Relaxed structures: LiO

In LiO, a fraction x of the Li atoms was replaced by Na. Every composition used one cell of 12 atoms with 6 of these sites, and the atoms and the lattice relaxed.

LiO (P-6m2), relaxed in r2SCAN+D3(BJ)-ATM (our DFT code):
{"group": "P-6m2", "cell": {"a": 3.079, "c": 3.921}, "sites": [["Li", "1a", 0, 0, 0], ["Li", "1d", "1/3", "2/3", 0.5], ["O", "2i", "2/3", "1/3", 0.1941]]}

LiO (P-6m2), relaxed in CAM-B3LYP (VASP):
{"group": "P-6m2", "cell": {"a": 3.079, "c": 3.93}, "sites": [["Li", "1a", 0, 0, 0], ["Li", "1d", "1/3", "2/3", 0.5], ["O", "2i", "2/3", "1/3", 0.1916]]}

NaLi2O3 (R32), unstable to distortion according to a learned potential, relaxed in PBEsol (our DFT code):
{"group": "R32", "cell": {"a": 5.935, "c": 11.965}, "sites": [["Li", "3b", 0, 0, 0.5], ["Li", "9d", 0, 0.3802, 0], ["Na", "6c", 0, 0, 0.1549], ["O", "18f", 0.003, 0.7006, 0.4361]]}

NaLi2O3 (R32), unstable to distortion according to a learned potential, relaxed in r2SCAN+D3(BJ)-ATM (our DFT code):
{"group": "R32", "cell": {"a": 5.871, "c": 11.948}, "sites": [["Li", "3b", 0, 0, 0.5], ["Li", "9d", 0, 0.3731, 0], ["Na", "6c", 0, 0, 0.1572], ["O", "18f", 0.003, 0.6997, 0.4356]]}

NaLi2O3 (R32), unstable to distortion according to a learned potential, relaxed in HSE06 (VASP):
{"group": "R32", "cell": {"a": 5.953, "c": 12.066}, "sites": [["Li", "3b", 0, 0, 0.5], ["Li", "9d", 0, 0.3883, 0], ["Na", "6c", 0, 0, 0.1526], ["O", "18f", 0.0044, 0.7018, 0.4374]]}

NaLiO2 (P-6m2), relaxed in PBEsol (our DFT code):
{"group": "P-6m2", "cell": {"a": 3.539, "c": 4.027}, "sites": [["Li", "1d", "1/3", "2/3", 0.5], ["Na", "1a", 0, 0, 0], ["O", "2i", "2/3", "1/3", 0.1928]]}

NaLiO2 (P-6m2), relaxed in r2SCAN+D3(BJ)-ATM (our DFT code):
{"group": "P-6m2", "cell": {"a": 3.51, "c": 4.025}, "sites": [["Li", "1d", "1/3", "2/3", 0.5], ["Na", "1a", 0, 0, 0], ["O", "2i", "2/3", "1/3", 0.194]]}

NaLiO2 (P-6m2), relaxed in CAM-B3LYP (VASP):
{"group": "P-6m2", "cell": {"a": 3.519, "c": 4.044}, "sites": [["Li", "1d", "1/3", "2/3", 0.5], ["Na", "1a", 0, 0, 0], ["O", "2i", "2/3", "1/3", 0.1903]]}

Na5LiO6 (R32), unstable to distortion according to a learned potential, relaxed in PBEsol (our DFT code):
{"group": "R32", "cell": {"a": 6.292, "c": 12.688}, "sites": [["Li", "3a", 0, 0, 0], ["Na", "6c", 0, 0, 0.3311], ["Na", "9e", 0, 0.6701, 0.5], ["O", "18f", 0.0034, 0.3297, 0.8941]]}

Na5LiO6 (R32), unstable to distortion according to a learned potential, relaxed in r2SCAN+D3(BJ)-ATM (our DFT code):
{"group": "R32", "cell": {"a": 6.231, "c": 12.617}, "sites": [["Li", "3a", 0, 0, 0], ["Na", "6c", 0, 0, 0.3316], ["Na", "9e", 0, 0.6701, 0.5], ["O", "18f", 0.0033, 0.3299, 0.8948]]}

NaO (P-6m2), relaxed in r2SCAN (our DFT code):
{"group": "P-6m2", "cell": {"a": 3.648, "c": 4.334}, "sites": [["Na", "1a", 0, 0, 0], ["Na", "1d", "1/3", "2/3", 0.5], ["O", "2i", "2/3", "1/3", 0.1787]]}

NaO (P-6m2), relaxed in r2SCAN+D3(BJ)-ATM (our DFT code):
{"group": "P-6m2", "cell": {"a": 3.631, "c": 4.304}, "sites": [["Na", "1a", 0, 0, 0], ["Na", "1d", "1/3", "2/3", 0.5], ["O", "2i", "2/3", "1/3", 0.1797]]}

NaO (P-6m2), relaxed in CAM-B3LYP (VASP):
{"group": "P-6m2", "cell": {"a": 3.639, "c": 4.331}, "sites": [["Na", "1a", 0, 0, 0], ["Na", "1d", "1/3", "2/3", 0.5], ["O", "2i", "2/3", "1/3", 0.1765]]}
